Relaxed structures: ScNi4Cu

One point defect at a time was put into ScNi4Cu: Sc vacancy; Cu-on-Sc antisite; Cu vacancy. The perfect cell has 24 atoms. Its lattice was held, and the atoms relaxed.

A neutral Sc vacancy in ScNi4Cu (F-43m), 24-atom cell, relaxed in r2SCAN (our DFT code):
{"group": "P-43m", "cell": {"a": 6.645}, "sites": [["Cu", "4e", 0.2442, 0.2442, 0.7558], ["Ni", "4e", 0.3753, 0.3753, 0.3753], ["Ni", "12i", 0.1237, 0.1237, 0.3738], ["Sc", "3c", 0, 0.5, 0.5]]}

A neutral Sc vacancy in ScNi4Cu (F-43m), 24-atom cell, relaxed in PBEsol (our DFT code):
{"group": "P-43m", "cell": {"a": 6.619}, "sites": [["Cu", "4e", 0.2444, 0.2444, 0.7556], ["Ni", "4e", 0.3752, 0.3752, 0.3752], ["Ni", "12i", 0.1238, 0.1238, 0.3737], ["Sc", "3c", 0, 0.5, 0.5]]}

A neutral Sc vacancy in ScNi4Cu (F-43m), 24-atom cell, relaxed in OFR2 (VASP):
{"group": "P-43m", "cell": {"a": 6.624}, "sites": [["Cu", "4e", 0.244, 0.244, 0.756], ["Ni", "4e", 0.3752, 0.3752, 0.3752], ["Ni", "12i", 0.1238, 0.1238, 0.3738], ["Sc", "3c", 0, 0.5, 0.5]]}

A neutral Cu-on-Sc antisite in ScNi4Cu (F-43m), 24-atom cell, relaxed in r2SCAN (our DFT code):
{"group": "P-43m", "cell": {"a": 6.645}, "sites": [["Cu", "1a", 0, 0, 0], ["Cu", "4e", 0.2434, 0.2434, 0.7566], ["Ni", "4e", 0.3752, 0.3752, 0.3752], ["Ni", "12i", 0.123, 0.123, 0.3726], ["Sc", "3c", 0, 0.5, 0.5]]}

A neutral Cu-on-Sc antisite in ScNi4Cu (F-43m), 24-atom cell, relaxed in PBEsol (our DFT code):
{"group": "P-43m", "cell": {"a": 6.619}, "sites": [["Cu", "1a", 0, 0, 0], ["Cu", "4e", 0.2439, 0.2439, 0.7561], ["Ni", "4e", 0.3751, 0.3751, 0.3751], ["Ni", "12i", 0.1231, 0.1231, 0.3727], ["Sc", "3c", 0, 0.5, 0.5]]}

A neutral Cu-on-Sc antisite in ScNi4Cu (F-43m), 24-atom cell, relaxed in OFR2 (VASP):
{"group": "P-43m", "cell": {"a": 6.624}, "sites": [["Cu", "1a", 0, 0, 0], ["Cu", "4e", 0.2437, 0.2437, 0.7563], ["Ni", "4e", 0.3751, 0.3751, 0.3751], ["Ni", "12i", 0.1231, 0.1231, 0.3727], ["Sc", "3c", 0, 0.5, 0.5]]}

A neutral Cu vacancy in ScNi4Cu (F-43m), 24-atom cell, relaxed in r2SCAN (our DFT code):
{"group": "P-43m", "cell": {"a": 6.645}, "sites": [["Cu", "3d", 0, 0, 0.5], ["Ni", "4e", 0.1251, 0.1251, 0.1251], ["Ni", "12i", 0.1198, 0.3713, 0.3713], ["Sc", "4e", 0.2565, 0.2565, 0.7435]]}

A neutral Cu vacancy in ScNi4Cu (F-43m), 24-atom cell, relaxed in PBEsol (our DFT code):
{"group": "P-43m", "cell": {"a": 6.619}, "sites": [["Cu", "3d", 0, 0, 0.5], ["Ni", "4e", 0.125, 0.125, 0.125], ["Ni", "12i", 0.1202, 0.3716, 0.3716], ["Sc", "4e", 0.2564, 0.2564, 0.7436]]}

A neutral Cu vacancy in ScNi4Cu (F-43m), 24-atom cell, relaxed in OFR2 (VASP):
{"group": "P-43m", "cell": {"a": 6.624}, "sites": [["Cu", "3d", 0, 0, 0.5], ["Ni", "4e", 0.125, 0.125, 0.125], ["Ni", "12i", 0.1202, 0.3716, 0.3716], ["Sc", "4e", 0.2565, 0.2565, 0.7435]]}
